Relaxed structures from a DFT study of F on P's site in InP (F-43m)

They can include metastable forms and reference structures, such as a clean host or a free molecule. Learned potentials proposed many of the starting structures, and made any amorphous part.

A periodic cell (FIn27P26, charge +2), relaxed in r2SCAN+rVV10:
54
Lattice="-8.8286 0 8.8286 0 8.8286 8.8286 -8.8286 8.8286 0" pbc="T T T"
In -5.883 2.96 2.949
In -5.903 8.743 2.904
In -0.265 3.227 3.201
P -4.415 4.428 4.417
P -7.407 7.362 4.39
P -10.323 10.271 4.442
In -2.953 2.977 5.903
In -5.876 5.932 5.862
In -8.806 8.845 5.917
In -5.878 11.74 5.894
P -7.407 4.446 7.327
P -10.302 7.36 7.338
P -4.412 7.37 7.361
P -13.23 10.258 7.352
P -7.351 10.307 7.371
P -10.294 13.257 7.367
In -5.662 3.188 8.605
In -8.818 5.949 8.833
In -2.916 5.929 8.825
In -11.722 8.836 8.839
In -5.877 8.844 8.828
In -2.955 11.742 8.821
In -8.824 11.784 8.826
In -5.871 14.65 8.812
In -8.791 17.573 8.85
P -10.336 4.455 10.245
P -13.252 7.353 10.236
F -16.132 9.722 10.249
P -7.352 7.388 10.299
P -10.282 10.309 10.298
P -4.426 10.314 10.303
P -7.353 13.234 10.3
P -13.212 13.272 10.354
P -10.277 16.191 10.358
In -11.799 5.932 11.783
In -5.895 5.942 11.765
In -8.824 8.846 11.771
In -2.979 8.845 11.757
In -11.757 11.738 11.776
In -8.838 14.654 11.781
P -10.295 7.375 13.238
P -13.294 10.28 13.187
P -7.353 10.309 13.232
P -13.23 16.188 13.248
P -10.315 13.214 13.257
P -16.137 13.278 13.28
In -8.843 5.933 14.741
In -11.77 8.834 14.714
In -5.896 8.837 14.673
In -8.835 11.742 14.701
In -11.768 14.712 14.706
P -10.245 10.283 16.239
P -13.219 13.214 16.161
P -16.125 16.18 16.198

A periodic cell (FIn27P26), relaxed in r2SCAN+rVV10:
54
Lattice="-8.8286 0 8.8286 0 8.8286 8.8286 -8.8286 8.8286 0" pbc="T T T"
In -2.901 0.081 2.948
In -5.887 2.95 2.941
In -5.844 8.622 2.974
P -10.161 10.426 4.263
P -4.414 4.413 4.416
P -7.395 7.306 4.446
In -8.85 8.904 5.825
In -5.878 0.077 5.924
In -8.818 2.975 5.907
In -11.781 5.93 5.873
In -5.872 5.868 5.922
In -11.778 11.757 5.884
P -10.339 7.457 7.313
P -7.359 10.324 7.333
P -10.309 13.244 7.348
P -7.377 4.443 7.394
P -4.415 7.386 7.352
P -13.396 10.421 7.497
In -11.747 2.972 8.836
In -2.981 5.875 8.809
In -8.875 5.978 8.778
In -11.827 8.901 8.804
In -5.897 8.864 8.819
In -8.838 11.778 8.817
In -5.873 14.669 8.804
In -8.867 17.458 8.781
In -6.239 2.937 9.169
P -10.263 4.445 10.277
P -13.203 7.299 10.256
P -7.367 7.396 10.288
F -16.161 9.267 10.275
P -10.321 10.322 10.296
P -4.409 10.323 10.285
P -7.361 13.234 10.293
P -13.295 13.278 10.305
P -10.335 16.142 10.336
In -8.493 2.947 11.422
In -11.81 11.805 11.742
In -11.735 5.865 11.786
In -5.856 5.986 11.797
In -8.835 8.864 11.759
In -8.846 14.671 11.782
P -10.305 7.385 13.239
P -13.302 10.291 13.18
P -7.37 10.322 13.248
P -16.176 13.281 13.189
P -10.335 13.225 13.262
P -13.216 16.29 13.265
In -8.851 5.87 14.669
In -11.777 8.865 14.706
In -14.74 11.805 14.671
P -13.219 13.224 16.147
P -16.149 16.133 16.14
P -10.249 10.289 16.232

A periodic cell (FIn27P26, charge -2), relaxed in r2SCAN+rVV10:
54
Lattice="-8.8286 0 8.8286 0 8.8286 8.8286 -8.8286 8.8286 0" pbc="T T T"
In -8.551 11.129 2.643
In -8.853 5.921 2.974
P -4.413 4.429 4.398
P -7.354 7.372 4.422
P -10.255 10.198 4.369
In -2.797 2.985 5.735
In -5.923 5.881 5.875
In -8.864 8.749 5.938
In -2.95 8.811 5.896
P -13.059 10.271 7.176
P -7.373 4.351 7.375
P -10.318 7.281 7.447
P -4.427 7.315 7.372
P -7.371 10.278 7.362
P -10.28 13.254 7.351
In -5.639 2.968 8.576
In -5.89 8.821 8.833
In -8.818 11.78 8.832
In -11.77 2.997 8.853
In -8.865 5.779 8.923
In -14.767 6.041 8.874
In -11.811 8.814 8.873
In -11.753 14.713 8.858
In -8.808 0.474 9.134
F -15.271 9.91 9.268
P -7.36 7.323 10.306
P -10.289 10.294 10.309
P -4.418 10.28 10.316
P -13.25 13.175 10.314
P -7.372 13.27 10.316
P -10.293 16.205 10.296
P -10.236 4.279 10.442
P -13.375 7.534 10.413
In -11.809 5.935 11.703
In -8.838 8.804 11.786
In -15.035 9.295 11.761
In -11.76 11.737 11.827
In -5.891 11.78 11.762
In -14.798 14.61 11.802
In -11.82 17.581 11.803
P -7.362 10.296 13.241
P -16.309 13.097 13.165
P -10.314 7.334 13.252
P -13.222 10.308 13.315
P -10.317 13.261 13.267
P -13.322 16.109 13.264
In -8.879 11.739 14.712
In -14.73 11.819 14.714
In -17.596 14.747 14.726
In -11.817 14.7 14.765
In -14.755 17.639 14.757
P -10.368 10.311 16.176
P -13.321 13.294 16.267
P -16.307 16.346 16.298

A periodic cell (FIn27P26, charge -4), relaxed in r2SCAN+rVV10:
54
Lattice="-8.8286 0 8.8286 0 8.8286 8.8286 -8.8286 8.8286 0" pbc="T T T"
In -8.653 9.105 0.486
In -6.373 9.112 2.755
In -5.889 2.945 2.958
In -11.737 8.787 2.974
P -10.114 10.321 4.221
P -4.378 4.423 4.387
P -7.384 7.275 4.441
In -11.639 11.722 5.746
In -8.868 8.788 5.847
In -5.889 5.856 5.873
In -14.702 8.896 6.041
P -4.407 7.342 7.339
P -7.375 10.278 7.346
P -13.222 10.511 7.338
P -10.274 13.248 7.313
P -7.38 4.413 7.363
P -10.366 7.389 7.397
In -8.895 5.863 8.84
In -14.735 5.97 8.843
In -5.883 8.815 8.821
In -11.921 8.898 8.813
In -8.844 11.772 8.824
In -11.775 14.676 8.811
In -11.714 2.959 8.853
F -15.041 9.648 9.1
In -6.213 3.022 9.161
P -7.353 7.333 10.306
P -10.319 10.286 10.307
P -4.41 10.278 10.319
P -13.234 13.234 10.331
P -7.375 13.238 10.315
P -10.345 16.094 10.315
P -10.235 4.359 10.392
P -13.357 7.471 10.374
In -17.098 11.425 11.205
In -11.798 5.942 11.691
In -8.841 8.812 11.788
In -11.841 11.706 11.827
In -14.711 14.693 11.843
In -8.899 14.668 11.831
P -13.359 10.207 13.201
P -16.267 13.192 13.179
P -10.324 7.357 13.263
P -7.363 10.288 13.273
P -10.353 13.165 13.307
P -13.274 16.22 13.318
In -11.769 8.935 14.712
In -14.733 11.79 14.656
In -17.581 14.767 14.73
In -8.876 11.71 14.801
In -11.809 14.7 14.759
P -13.283 13.223 16.233
P -10.256 10.204 16.31
P -16.267 16.294 16.294

A periodic cell (FIn27P26, charge -4, atomic moments summing to 1.1 μB), relaxed in r2SCAN+rVV10:
54
Lattice="-8.8286 0 8.8286 0 8.8286 8.8286 -8.8286 8.8286 0" pbc="T T T"
In -8.839 5.946 2.944
P -7.323 7.435 4.348
P -4.424 4.4 4.401
P -10.336 10.206 4.454
In -5.95 5.896 5.833
In -8.863 8.713 5.91
In -5.857 11.715 5.882
In -11.771 11.756 5.879
P -7.28 4.285 7.29
P -4.402 7.301 7.337
P -13.192 10.202 7.316
P -10.236 7.177 7.429
P -7.364 10.23 7.367
P -10.289 13.229 7.362
In -14.7 5.943 8.823
In -11.747 8.715 8.807
In -5.892 8.744 8.826
In -8.818 11.742 8.831
In -2.921 11.698 8.816
In -8.748 5.594 8.917
In -11.726 14.726 8.883
In -14.903 11.456 8.959
In -17.265 9.319 9.154
P -13.195 13.106 10.209
P -10.223 16.279 10.247
F -7.355 4.076 10.31
P -7.355 7.263 10.299
P -13.322 7.453 10.349
P -10.279 10.232 10.293
P -4.43 10.224 10.306
P -7.355 13.241 10.3
P -10.346 4.264 10.398
In -15.108 9.308 11.441
In -17.449 11.48 11.641
In -11.822 5.896 11.7
In -14.784 14.445 11.691
In -8.822 8.746 11.766
In -11.786 11.711 11.784
In -5.893 11.738 11.763
In -11.785 17.55 11.796
P -13.295 10.216 13.192
P -7.345 10.225 13.229
P -10.274 13.193 13.214
P -13.283 16.011 13.182
P -10.319 7.305 13.251
P -16.248 13.138 13.321
In -11.779 8.869 14.706
In -8.85 11.703 14.723
In -11.761 14.647 14.718
In -14.671 17.546 14.686
In -17.606 14.741 14.764
P -10.249 10.199 16.23
P -13.251 13.195 16.22
P -16.211 16.268 16.247

A periodic cell (FIn27P26, charge -3, atomic moments summing to 0.5 μB), relaxed in r2SCAN+rVV10:
54
Lattice="-8.8286 0 8.8286 0 8.8286 8.8286 -8.8286 8.8286 0" pbc="T T T"
In -5.891 2.952 2.947
In -8.868 5.892 2.989
In -11.765 8.795 2.974
P -10.158 10.295 4.269
P -4.402 4.427 4.401
P -7.363 7.327 4.441
In -2.812 2.933 5.744
In -11.817 5.887 5.935
In -5.908 5.865 5.888
In -8.87 8.793 5.88
In -14.739 8.85 5.982
P -13.17 10.399 7.278
P -10.287 13.244 7.338
P -7.397 4.386 7.377
P -4.418 7.323 7.37
P -10.344 7.357 7.416
P -7.371 10.289 7.354
In -5.888 8.828 8.828
In -11.874 8.857 8.85
In -8.833 11.778 8.833
In -11.768 14.683 8.848
In -5.932 2.949 8.865
In -11.739 2.994 8.857
In -8.893 5.836 8.886
In -14.756 6.013 8.861
In -17.566 9.183 9.175
F -15.179 9.644 9.154
P -7.36 7.339 10.307
P -10.31 10.295 10.313
P -4.413 10.29 10.313
P -13.25 13.199 10.344
P -7.375 13.259 10.318
P -10.316 16.156 10.305
P -10.224 4.323 10.424
P -13.364 7.496 10.405
In -17.159 11.259 11.257
In -11.802 5.928 11.697
In -15.074 9.187 11.706
In -8.845 8.811 11.792
In -11.796 11.722 11.841
In -14.759 14.665 11.828
P -16.286 13.141 13.157
P -10.32 7.34 13.26
P -13.27 10.262 13.287
P -7.369 10.299 13.259
P -10.335 13.231 13.286
P -13.292 16.185 13.285
In -11.769 8.849 14.732
In -8.886 11.733 14.749
In -14.731 11.819 14.688
In -17.595 14.732 14.718
P -10.322 10.269 16.233
P -13.3 13.27 16.252
P -16.3 16.3 16.277

A periodic cell (FIn27P26, charge -1, atomic moments summing to 0.5 μB), relaxed in r2SCAN+rVV10:
54
Lattice="-8.8286 0 8.8286 0 8.8286 8.8286 -8.8286 8.8286 0" pbc="T T T"
In -8.594 11.224 2.709
In -8.854 5.888 2.974
P -4.418 4.428 4.4
P -7.385 7.377 4.415
P -10.286 10.225 4.4
In -2.843 2.984 5.783
In -5.896 5.916 5.862
In -8.878 8.773 5.941
P -13.104 10.267 7.22
P -7.362 4.394 7.356
P -10.321 7.287 7.436
P -4.417 7.352 7.364
P -7.371 10.284 7.357
P -10.287 13.254 7.361
In -5.665 2.998 8.596
In -5.892 8.835 8.834
In -8.822 11.775 8.83
In -11.748 14.743 8.84
In -11.762 2.984 8.861
In -8.852 5.804 8.909
In -14.749 5.976 8.86
In -11.802 8.812 8.867
In -8.775 0.307 9.079
F -15.376 9.983 9.379
P -7.357 7.336 10.302
P -10.294 10.295 10.302
P -4.415 10.286 10.318
P -13.24 13.211 10.304
P -7.373 13.255 10.316
P -10.295 16.208 10.332
P -10.223 4.286 10.422
P -13.352 7.475 10.383
In -11.786 5.915 11.736
In -14.99 9.151 11.719
In -8.83 8.818 11.774
In -11.767 11.748 11.798
In -5.892 11.776 11.767
In -14.787 14.634 11.79
In -11.831 17.606 11.821
P -10.303 7.353 13.248
P -7.36 10.295 13.244
P -16.29 13.111 13.163
P -13.257 10.309 13.261
P -10.324 13.242 13.268
P -13.317 16.113 13.268
In -11.77 8.841 14.718
In -14.735 11.808 14.708
In -8.851 11.754 14.714
In -17.626 14.727 14.715
In -14.753 17.639 14.745
In -11.812 14.699 14.758
P -10.313 10.316 16.208
P -13.296 13.259 16.246
P -16.272 16.288 16.279

A periodic cell (FIn27P26, charge +1, atomic moments summing to 0.5 μB), relaxed in r2SCAN+rVV10:
54
Lattice="-8.8286 0 8.8286 0 8.8286 8.8286 -8.8286 8.8286 0" pbc="T T T"
In -2.944 0.034 2.947
In -5.884 2.952 2.942
In -5.881 8.741 2.941
P -4.415 4.425 4.409
P -7.394 7.354 4.412
P -10.265 10.333 4.381
In -5.879 0.032 5.88
In -8.821 2.95 5.883
In -2.941 2.974 5.886
In -11.771 5.903 5.883
In -5.869 5.906 5.885
In -8.834 8.862 5.887
In -5.89 11.777 5.885
P -10.311 7.388 7.342
P -7.38 4.439 7.358
P -4.415 7.378 7.362
P -13.274 10.331 7.389
P -7.356 10.311 7.356
P -10.293 13.255 7.363
In -11.77 2.949 8.832
In -8.836 5.941 8.816
In -2.939 5.909 8.818
In -11.767 8.861 8.819
In -5.889 8.853 8.831
In -8.829 11.779 8.827
In -5.874 14.676 8.817
In -8.818 17.579 8.833
In -5.908 3.005 8.851
P -10.296 4.439 10.272
P -13.241 7.352 10.258
P -7.355 7.378 10.299
F -16.161 9.702 10.295
P -10.3 10.31 10.3
P -4.411 10.312 10.3
P -7.355 13.236 10.298
P -13.243 13.266 10.325
P -10.29 16.185 10.341
In -8.804 3.01 11.748
In -11.769 5.907 11.783
In -5.876 5.941 11.779
In -8.823 8.852 11.765
In -11.771 11.777 11.766
In -8.834 14.677 11.78
P -10.294 7.378 13.239
P -13.28 10.302 13.204
P -7.354 10.311 13.242
P -16.158 13.268 13.243
P -10.314 13.23 13.258
P -13.227 16.217 13.254
In -8.84 5.909 14.715
In -11.768 8.841 14.716
P -10.256 10.305 16.226
P -13.224 13.23 16.168
P -16.142 16.183 16.189

A periodic cell (FIn27P26, charge +2), relaxed in r2SCAN+rVV10:
54
Lattice="-8.8286 0 8.8286 0 8.8286 8.8286 -8.8286 8.8286 0" pbc="T T T"
In -2.969 5.921 2.952
In -5.932 8.732 2.952
In -0.202 3.12 3.137
P -4.419 4.414 4.406
P -7.428 7.335 4.414
P -10.312 10.246 4.431
In -2.928 2.974 5.871
In -5.872 5.921 5.855
In -0.009 5.915 5.91
In -8.832 8.816 5.939
In -2.945 8.815 5.891
In -5.891 11.739 5.906
P -7.404 4.44 7.326
P -13.22 10.272 7.337
P -10.323 7.341 7.368
P -4.421 7.358 7.367
P -7.361 10.287 7.371
P -10.288 13.24 7.365
In -5.621 3.228 8.562
In -8.824 5.925 8.843
In -2.913 5.918 8.818
In -11.749 8.837 8.849
In -5.89 8.831 8.838
In -2.963 11.743 8.829
In -8.828 11.764 8.832
In -5.887 14.656 8.825
In -8.839 17.562 8.874
P -10.321 4.423 10.263
P -13.279 7.363 10.255
P -7.358 7.364 10.308
P -10.292 10.293 10.306
P -4.425 10.293 10.308
P -7.363 13.221 10.307
P -13.209 13.264 10.35
F -16.311 9.722 10.42
P -10.3 16.164 10.374
In -5.899 5.92 11.771
In -8.826 8.833 11.776
In -2.995 8.821 11.776
In -11.764 11.729 11.781
In -5.891 11.768 11.772
In -8.851 14.635 11.793
P -10.295 7.36 13.241
P -13.301 10.278 13.205
P -7.359 10.296 13.241
P -16.152 13.244 13.262
P -10.329 13.201 13.271
P -13.249 16.168 13.266
In -5.903 8.833 14.693
In -8.836 11.735 14.706
In -11.782 14.7 14.724
P -10.258 10.283 16.243
P -13.24 13.209 16.182
P -16.144 16.191 16.22

A periodic cell (FIn27P26, charge +2), relaxed in r2SCAN+rVV10:
54
Lattice="-8.8286 0 8.8286 0 8.8286 8.8286 -8.8286 8.8286 0" pbc="T T T"
In -2.984 5.92 2.96
In -0.29 3.239 3.224
P -4.433 4.408 4.409
P -7.381 7.367 4.368
P -10.334 10.27 4.443
In -2.983 2.967 5.916
In -5.884 5.891 5.884
In -0.023 5.92 5.92
In -8.805 8.833 5.895
In -2.938 8.811 5.89
In -5.89 11.736 5.898
P -10.28 7.329 7.321
P -13.237 10.219 7.338
P -7.385 4.372 7.364
P -4.423 7.357 7.361
P -7.358 10.29 7.363
P -10.301 13.235 7.367
In -5.805 2.937 8.727
In -8.813 5.904 8.822
In -2.942 5.894 8.819
In -11.711 8.806 8.806
In -5.893 8.826 8.829
In -2.96 11.738 8.818
In -8.832 11.761 8.827
In -5.872 14.635 8.801
F -15.928 9.91 9.972
P -13.243 7.335 10.219
P -10.343 4.443 10.255
P -7.36 7.352 10.293
P -10.293 10.28 10.289
P -4.421 10.291 10.289
P -13.262 13.198 10.31
P -7.35 13.218 10.287
P -10.25 16.206 10.307
In -5.891 5.899 11.74
In -14.653 8.745 11.74
In -2.953 8.832 11.734
In -8.822 14.675 11.749
In -8.824 8.827 11.76
In -11.749 11.752 11.755
In -5.887 11.761 11.761
P -10.297 7.359 13.234
P -13.267 10.3 13.199
P -7.35 10.283 13.225
P -10.295 13.223 13.222
P -13.212 16.153 13.201
P -16.15 13.269 13.28
In -5.867 8.799 14.633
In -8.825 11.754 14.674
In -11.76 14.699 14.688
P -10.25 10.302 16.21
P -13.216 13.208 16.15
P -16.109 16.164 16.171
In -17.593 17.598 17.604

A periodic cell (FIn27P26, charge +1, atomic moments summing to 0.5 μB), relaxed in r2SCAN+rVV10:
54
Lattice="-8.8286 0 8.8286 0 8.8286 8.8286 -8.8286 8.8286 0" pbc="T T T"
In -2.941 0.071 2.941
In -5.872 2.995 2.932
In -8.82 5.898 2.942
In -5.865 8.778 2.972
P -4.397 4.468 4.396
P -7.378 7.387 4.418
P -10.254 10.358 4.38
In -5.865 0.083 5.876
In -8.807 2.996 5.873
In -2.919 3.019 5.869
In -11.76 5.946 5.875
In -5.851 5.945 5.878
In -8.82 8.895 5.891
P -7.361 4.482 7.343
P -10.3 7.423 7.345
P -4.399 7.424 7.349
P -13.251 10.382 7.374
P -7.342 10.351 7.351
P -10.276 13.3 7.35
In -11.764 2.998 8.824
In -5.879 3.061 8.826
In -14.699 5.905 8.815
In -8.816 5.974 8.809
In -2.928 5.951 8.802
In -11.757 8.909 8.812
In -5.877 8.892 8.826
In -8.816 11.822 8.817
In -8.838 17.618 8.82
P -10.277 4.472 10.266
P -13.238 7.41 10.257
P -7.343 7.416 10.292
P -10.284 10.351 10.291
P -4.399 10.353 10.291
P -13.225 13.312 10.308
P -7.343 13.281 10.291
P -10.286 16.224 10.332
F -16.274 9.744 10.426
In -8.801 3.03 11.747
In -11.754 11.824 11.749
In -11.754 5.953 11.768
In -5.864 5.974 11.767
In -8.809 8.895 11.758
P -10.282 7.421 13.232
P -13.265 10.358 13.198
P -7.342 10.355 13.234
P -16.148 13.299 13.227
P -10.3 13.276 13.247
P -13.224 16.255 13.249
In -8.822 5.951 14.703
In -11.757 8.89 14.702
In -14.708 11.824 14.711
P -10.25 10.356 16.215
P -13.221 13.283 16.167
P -16.137 16.24 16.187

A periodic cell (FIn27P26, charge +1, atomic moments summing to 0.5 μB), relaxed in r2SCAN+rVV10:
54
Lattice="-8.8286 0 8.8286 0 8.8286 8.8286 -8.8286 8.8286 0" pbc="T T T"
In -2.962 0.022 2.953
In -2.949 5.9 2.955
In -5.898 8.738 2.967
P -4.423 4.416 4.407
P -7.411 7.344 4.424
P -10.268 10.316 4.373
In -5.897 0.034 5.889
In -2.938 2.965 5.871
In -11.786 5.904 5.891
In -5.876 5.904 5.879
In -0.018 5.895 5.884
In -2.951 8.83 5.89
In -8.843 8.858 5.896
In -5.894 11.778 5.892
P -7.392 4.447 7.346
P -10.326 7.388 7.352
P -4.424 7.367 7.365
P -13.281 10.338 7.382
P -7.361 10.308 7.36
P -10.301 13.243 7.361
In -5.894 3.044 8.827
In -8.855 5.931 8.821
In -2.947 5.896 8.815
In -5.897 8.844 8.832
In -11.783 8.87 8.822
In -8.836 11.775 8.831
In -2.953 11.77 8.832
In -5.893 14.683 8.826
In -8.852 17.57 8.85
P -10.301 4.419 10.279
P -13.257 7.362 10.265
P -7.365 7.371 10.298
P -10.309 10.31 10.305
P -4.422 10.304 10.301
P -7.365 13.234 10.304
P -13.244 13.271 10.33
P -10.317 16.168 10.347
F -16.335 9.698 10.437
In -8.783 2.955 11.72
In -5.892 5.934 11.783
In -8.833 8.844 11.765
In -11.777 11.777 11.77
In -5.894 11.772 11.771
In -8.847 14.675 11.784
P -10.302 7.371 13.242
P -13.286 10.301 13.21
P -7.371 10.307 13.244
P -16.17 13.247 13.236
P -10.327 13.232 13.266
P -13.25 16.212 13.263
In -8.834 11.773 14.714
P -10.268 10.293 16.226
P -13.238 13.235 16.181
P -16.165 16.187 16.198

A periodic cell (FIn27P26), relaxed in r2SCAN+rVV10:
54
Lattice="-8.8286 0 8.8286 0 8.8286 8.8286 -8.8286 8.8286 0" pbc="T T T"
In -2.916 5.843 2.97
In -5.818 8.619 2.975
In -11.722 8.903 2.972
P -10.175 10.429 4.287
P -4.421 4.389 4.433
P -7.394 7.312 4.435
In -8.868 8.885 5.824
In -8.819 2.96 5.916
In -0.025 5.848 5.86
In -5.889 5.854 5.925
In -2.955 8.83 5.888
In -14.695 8.887 5.934
In -11.791 11.74 5.909
In -5.924 11.776 5.853
P -10.337 7.418 7.313
P -7.37 10.29 7.337
P -7.374 4.417 7.407
P -4.425 7.359 7.367
P -10.315 13.222 7.366
P -13.402 10.407 7.514
In -11.75 2.95 8.847
In -8.879 5.947 8.791
In -2.983 5.857 8.829
In -5.902 8.845 8.834
In -11.833 8.871 8.793
In -8.853 11.739 8.825
In -5.881 14.646 8.82
In -8.877 17.437 8.761
In -15.088 11.71 9.191
F -16.037 9.29 10.18
P -10.278 4.428 10.292
P -13.197 7.277 10.263
P -7.371 7.368 10.301
P -10.339 10.287 10.304
P -4.406 10.298 10.299
P -13.305 13.244 10.308
P -7.369 13.196 10.3
P -10.329 16.141 10.346
In -8.511 2.949 11.447
In -5.859 5.954 11.805
In -8.838 8.842 11.77
In -11.814 11.784 11.75
In -5.888 11.751 11.783
In -8.842 14.654 11.784
P -10.306 7.357 13.25
P -13.293 10.276 13.199
P -16.182 13.266 13.211
P -7.371 10.296 13.264
P -10.328 13.209 13.262
P -13.218 16.265 13.265
In -11.79 14.728 14.706
P -16.146 16.114 16.142
P -10.26 10.27 16.229
P -13.232 13.197 16.162

A periodic cell (FIn27P26), relaxed in r2SCAN+rVV10:
54
Lattice="-8.8286 0 8.8286 0 8.8286 8.8286 -8.8286 8.8286 0" pbc="T T T"
In -8.847 5.944 2.922
In -2.913 5.859 2.948
P -4.435 4.426 4.411
P -7.342 7.433 4.362
P -10.325 10.285 4.355
In -2.926 2.962 5.845
In -8.838 2.958 5.911
In -5.901 5.916 5.879
In -2.894 8.823 5.935
In -8.856 8.865 5.862
P -10.283 7.345 7.334
P -13.215 10.267 7.344
P -7.376 10.314 7.341
P -7.326 4.383 7.404
P -4.424 7.37 7.358
P -10.305 13.25 7.35
In -8.845 5.874 8.837
In -2.915 5.938 8.816
In -11.716 8.829 8.821
In -5.906 8.855 8.819
In -14.52 11.834 8.823
In -8.829 11.792 8.824
In -8.851 0.333 9.131
P -10.299 4.369 10.283
P -13.207 7.346 10.267
P -7.37 7.362 10.287
P -10.286 10.314 10.306
P -4.445 10.32 10.291
P -7.379 13.276 10.3
P -10.343 16.241 10.324
P -13.174 13.296 10.354
F -15.192 10.531 10.563
In -17.598 11.371 11.366
In -5.963 5.846 11.779
In -14.49 8.836 11.846
In -8.822 8.838 11.774
In -3.049 8.808 11.807
In -11.706 11.809 11.804
In -5.909 11.795 11.758
P -16.317 13.086 13.068
P -10.294 7.358 13.242
P -7.373 10.326 13.247
P -13.153 10.361 13.317
P -10.268 13.304 13.28
P -13.355 16.165 13.275
In -14.783 11.818 14.656
In -17.639 14.701 14.694
In -11.816 14.744 14.714
In -5.968 8.836 14.759
P -10.322 10.348 16.212
P -13.337 13.295 16.156
P -16.316 16.325 16.303
In -11.847 11.835 17.613
In -14.791 14.789 17.634

A periodic cell (FIn27P26, charge -1, atomic moments summing to 0.6 μB), relaxed in r2SCAN+rVV10:
54
Lattice="-8.8286 0 8.8286 0 8.8286 8.8286 -8.8286 8.8286 0" pbc="T T T"
In -3.011 5.904 2.936
P -4.435 4.375 4.412
P -7.389 7.331 4.364
P -10.275 10.284 4.384
In -5.911 5.903 5.836
In -5.879 11.671 5.824
In -0.023 5.94 5.945
In -8.829 8.773 5.868
In -11.787 11.746 5.889
P -7.415 4.413 7.302
P -10.338 7.324 7.336
P -4.428 7.338 7.334
P -13.291 10.282 7.399
P -7.382 10.26 7.351
P -10.317 13.221 7.358
In -5.846 3.127 8.783
In -8.859 5.869 8.815
In -2.9 5.944 8.823
In -11.805 8.773 8.846
In -5.903 8.791 8.817
In -2.906 11.648 8.786
In -8.845 11.75 8.828
In -5.859 14.639 8.781
In -17.269 8.983 9.213
P -10.373 4.413 10.259
P -13.312 7.331 10.285
P -7.378 7.318 10.297
P -10.321 10.259 10.292
P -4.43 10.251 10.303
P -7.373 13.211 10.298
P -13.188 13.279 10.324
P -10.244 16.188 10.307
F -16.072 11.553 10.438
In -15.122 8.932 11.384
In -8.892 3.135 11.835
In -8.856 8.792 11.774
In -11.847 11.673 11.793
In -5.911 11.738 11.763
In -8.889 14.645 11.806
In -14.72 14.707 11.78
In -11.762 17.612 11.754
P -13.414 10.143 13.084
P -10.339 7.336 13.247
P -7.368 10.251 13.245
P -10.335 13.123 13.26
P -16.175 13.282 13.317
P -13.233 16.158 13.261
In -11.813 8.895 14.689
In -11.788 14.631 14.709
In -14.741 17.607 14.733
In -8.886 11.652 14.765
P -13.235 13.12 16.161
P -16.185 16.178 16.249
P -10.186 10.112 16.312

A periodic cell (FIn27P26, charge -1, atomic moments summing to 0.6 μB), relaxed in r2SCAN+rVV10:
54
Lattice="-8.8286 0 8.8286 0 8.8286 8.8286 -8.8286 8.8286 0" pbc="T T T"
P -7.345 7.325 4.323
P -10.231 10.281 4.336
P -4.38 4.379 4.377
In -5.848 5.923 5.79
In -8.782 8.774 5.822
In -11.738 11.739 5.848
P -7.361 4.446 7.241
P -10.293 7.332 7.295
P -4.36 7.327 7.313
P -7.33 10.246 7.317
P -10.26 13.201 7.326
P -13.249 10.278 7.355
In -5.822 3.124 8.719
In -8.81 5.88 8.771
In -11.766 8.774 8.81
In -5.84 8.787 8.785
In -8.79 11.73 8.799
In -11.692 14.728 8.8
In -17.194 8.972 9.225
F -7.51 2.629 10.068
P -10.338 4.449 10.228
P -13.268 7.333 10.254
P -7.324 7.318 10.26
P -10.27 10.244 10.261
P -4.374 10.249 10.273
P -13.17 13.229 10.303
P -7.323 13.2 10.269
P -10.205 16.163 10.274
In -15.048 8.929 11.381
In -11.793 5.925 11.742
In -8.799 8.784 11.746
In -5.854 11.734 11.736
In -14.671 14.704 11.743
In -11.717 17.595 11.718
In -8.862 3.128 11.77
In -11.794 11.646 11.773
In -8.844 14.628 11.777
P -13.331 10.11 13.087
P -10.27 7.327 13.23
P -7.313 10.245 13.216
P -10.29 13.108 13.233
P -16.11 13.231 13.25
P -13.185 16.145 13.227
In -14.642 11.647 14.626
In -11.711 8.888 14.706
In -8.823 11.652 14.738
In -11.738 14.624 14.68
In -17.61 14.731 14.729
In -14.695 17.589 14.701
P -13.184 13.112 16.133
P -16.137 16.161 16.215
P -10.096 10.123 16.322
In -11.674 11.656 17.596
In -14.64 14.63 17.584

A periodic cell (FIn27P26, charge -2), relaxed in r2SCAN+rVV10:
54
Lattice="-8.8286 0 8.8286 0 8.8286 8.8286 -8.8286 8.8286 0" pbc="T T T"
In -2.98 5.88 2.931
In -0.073 3.149 3.085
P -4.405 4.363 4.429
P -7.333 7.324 4.407
P -10.257 10.264 4.426
In -5.863 11.688 5.849
In -5.902 5.863 5.872
In -8.79 8.745 5.897
In -11.756 11.75 5.921
P -7.413 4.362 7.304
P -4.405 7.323 7.332
P -10.308 7.295 7.353
P -13.238 10.244 7.389
P -7.358 10.257 7.376
P -10.284 13.239 7.382
In -5.959 2.948 8.792
In -8.836 5.817 8.825
In -14.656 5.858 8.805
In -5.878 8.763 8.823
In -2.885 11.629 8.756
In -8.814 11.759 8.85
In -11.769 8.743 8.864
In -11.685 14.802 8.858
In -17.128 9.277 9.152
P -13.206 13.228 10.236
P -10.354 4.369 10.27
P -13.274 7.345 10.337
P -7.363 7.287 10.3
P -4.413 10.248 10.299
P -10.293 10.255 10.3
P -7.342 13.233 10.31
P -10.138 16.296 10.253
F -15.965 11.829 10.655
In -15.108 9 11.429
In -11.718 17.612 11.735
In -8.838 8.771 11.781
In -11.849 11.695 11.768
In -5.888 11.74 11.767
In -14.707 14.627 11.751
In -8.858 14.712 11.796
P -13.41 10.176 13.087
P -7.345 10.242 13.239
P -10.318 13.15 13.215
P -13.208 16.13 13.209
P -10.333 7.331 13.257
P -16.174 13.317 13.381
In -11.84 8.924 14.659
In -8.903 11.649 14.733
In -11.767 14.633 14.697
In -14.692 17.586 14.706
In -17.653 14.827 14.828
P -13.218 13.147 16.177
P -10.206 10.092 16.25
P -16.147 16.241 16.28
